K3NaMnO4 (C2/c)

The starting structure is that of K3LiIrO4 (C2/c), with Ir replaced by Mn, and Li replaced by Na.

VASP relaxed the atoms and the lattice in PBE+U, with PBE PAW potentials (O, Na_pv, K_sv, Mn_pv), a 520 eV cutoff, Gaussian smearing of 0.05 eV, U = 3.9 eV on Mn d and 3×3×3 k-points along the computed cell's own vectors. r2SCAN was run once at that geometry, with no U, from the same starting spins. The spins are collinear and spin–orbit coupling is left out, so no moment has an orbital part. An atom's moment is the part within a sphere round it, so the atoms' moments needn't add up to the cell's. In a test, such moments on V to Ni lay typically 0.2 to 0.4 μB from measured ordered moments. In a test, a search of spin orders like the one below ended with antiparallel spins for three in four known antiferromagnets, and with parallel ones for seven in eight ferromagnets.

Computing times, on virtual CPUs of a shared Intel Xeon server
Method | k-points | Work | Runs | Total CPU time
PBE+U (VASP) | 3×3×3 | 1 cell of 18 atoms, relaxed | 6 | 80 min
r2SCAN (VASP) | 3×3×3 | 1 cell of 18 atoms, fixed geometry | 1 | 86 min
A total includes any relaxation, mostly from another method's geometry, and further runs for band edges, spin states, other properties or references, whose cells and meshes can differ.

The atoms moved far, or the cell changed much in shape, as it relaxed. So its bonds may not be those of the starting structure. The PBE+U formation energy is against the pure elements, each relaxed by the same method but with no U on Mn. It includes the fitted corrections of Wang et al. (2021) that the Materials Project uses: −0.687 eV for each O and −1.668 eV for each Mn. In a test on known compounds, such values lay typically 0.05 eV per atom from measured enthalpies, and over 0.18 in one case of ten. It doesn't show whether the crystal is stable against other compounds.

Property | Method and value
Net spin moment of the 18-atom cell | PBE+U gives 0.00 μB, r2SCAN gives 0.00 μB
Formation energy | PBE+U gives −1.605 eV/atom
Volume | PBE+U gives 20.01 Å³ per atom

In PBE+U the state given has antiparallel spins that cancel, and a gap at the computed k-points. Its spins started with sizes of 5 μB on Mn. The crystal was first relaxed from a start with parallel spins, and one other pattern of signs was then tried at that geometry. That lay 2 meV per atom of Mn below the first state, so it was relaxed in its turn and is the one given. The first had parallel spins, with a net moment of 6.00 μB for this cell. So small a difference leaves the true order open. The relaxation kept the symmetry of the atoms and their starting spins. Any distortions of under 0.02 Å were then averaged out.

The crystal is monoclinic (C2/c). Its 18-atom cell in fractional coordinates:
a, b, c = 7.137, 7.137, 7.081 Å; α, β, γ = 91.77°, 91.77°, 91.18°
O 0.4219 0.2364 0.598
O 0.2527 0.8987 0.5188
O 0.2364 0.4219 0.098
O 0.8987 0.2527 0.0188
O 0.7473 0.1013 0.4812
O 0.1013 0.7473 0.9812
O 0.7636 0.5781 0.902
O 0.5781 0.7636 0.402
Na 0.2867 0.7133 0.25
Na 0.7133 0.2867 0.75
K 0.2124 0.0924 0.8771
K 0.4017 0.5983 0.75
K 0.0924 0.2124 0.3771
K 0.9076 0.7876 0.6229
K 0.7876 0.9076 0.1229
K 0.5983 0.4017 0.25
Mn 0 0.5 0
Mn 0.5 0 0.5

Spin moments in μB, in the same order of atoms:
PBE+U: 0.23 0.22 −0.23 −0.22 0.22 −0.22 −0.23 0.23 0.00 0.00 0.00 0.00 0.00 0.00 0.00 0.00 3.78 −3.78
r2SCAN: 0.07 −0.01 −0.06 0.01 −0.01 0.01 −0.06 0.07 0.00 0.00 0.00 0.00 0.00 0.00 0.00 0.00 3.37 −3.36